Relaxed structures: CdZnTe2

In CdZnTe2, one Zn atom in 9 was replaced by Li, Al or Mn. All runs used one cell of 36 atoms, in which the atoms and the lattice relaxed.

Li substituting for Zn in CdZnTe2 (P3m1), 1 in 9, relaxed in PBE (VASP):
{"group": "R3m", "cell": {"a": 13.536, "c": 22.369}, "sites": [["Cd", "9b", 0.1077, 0.5539, 0.6693], ["Cd", "9b", 0.1091, 0.2182, 0.3359], ["Cd", "9b", 0.1107, 0.5553, 0.3365], ["Li", "3a", 0, 0, 0.1629], ["Te", "3a", 0, 0, 0.2853], ["Te", "3a", 0, 0, 0.6206], ["Te", "3a", 0, 0, 0.9546], ["Te", "9b", 0.1055, 0.5527, 0.7955], ["Te", "9b", 0.1104, 0.5552, 0.4641], ["Te", "9b", 0.111, 0.222, 0.4634], ["Te", "18c", 0.0013, 0.3337, 0.2861], ["Zn", "3a", 0, 0, 0.5002], ["Zn", "3a", 0, 0, 0.8343], ["Zn", "18c", 0.0035, 0.3346, 0.1656]]}

Al substituting for Zn in CdZnTe2 (P3m1), 1 in 9, spin-polarized, relaxed in PBE (VASP):
{"group": "R3m", "cell": {"a": 13.647, "c": 22.292}, "sites": [["Al", "3a", 0, 0, 0.1653], ["Cd", "9b", 0.1078, 0.5539, 0.0007], ["Cd", "9b", 0.1105, 0.221, 0.0016], ["Cd", "9b", 0.1107, 0.2213, 0.6683], ["Te", "3a", 0, 0, 0.2862], ["Te", "3a", 0, 0, 0.6197], ["Te", "3a", 0, 0, 0.9535], ["Te", "9b", 0.1102, 0.5551, 0.7979], ["Te", "9b", 0.1107, 0.2213, 0.7968], ["Te", "9b", 0.1108, 0.2216, 0.4626], ["Te", "18c", 0.0013, 0.3343, 0.6205], ["Zn", "3a", 0, 0, 0.4992], ["Zn", "3a", 0, 0, 0.8325], ["Zn", "18c", 0.0039, 0.3353, 0.4998]]}

Mn substituting for Zn in CdZnTe2 (P3m1), 1 in 9, spin-polarized, relaxed in PBE (VASP):
{"group": "R3m", "cell": {"a": 13.559, "c": 22.374}, "sites": [["Cd", "9b", 0.1099, 0.555, 0.6682], ["Cd", "9b", 0.111, 0.2219, 0.3353], ["Cd", "9b", 0.1111, 0.2221, 0.669], ["Mn", "3a", 0, 0, 0.1646], ["Te", "3a", 0, 0, 0.286], ["Te", "3a", 0, 0, 0.6201], ["Te", "3a", 0, 0, 0.9539], ["Te", "9b", 0.1077, 0.5538, 0.796], ["Te", "9b", 0.1109, 0.2219, 0.463], ["Te", "9b", 0.1111, 0.2222, 0.7967], ["Te", "18c", 0.0005, 0.3337, 0.2865], ["Zn", "3a", 0, 0, 0.5003], ["Zn", "3a", 0, 0, 0.8339], ["Zn", "18c", 0.0004, 0.3345, 0.1666]]}
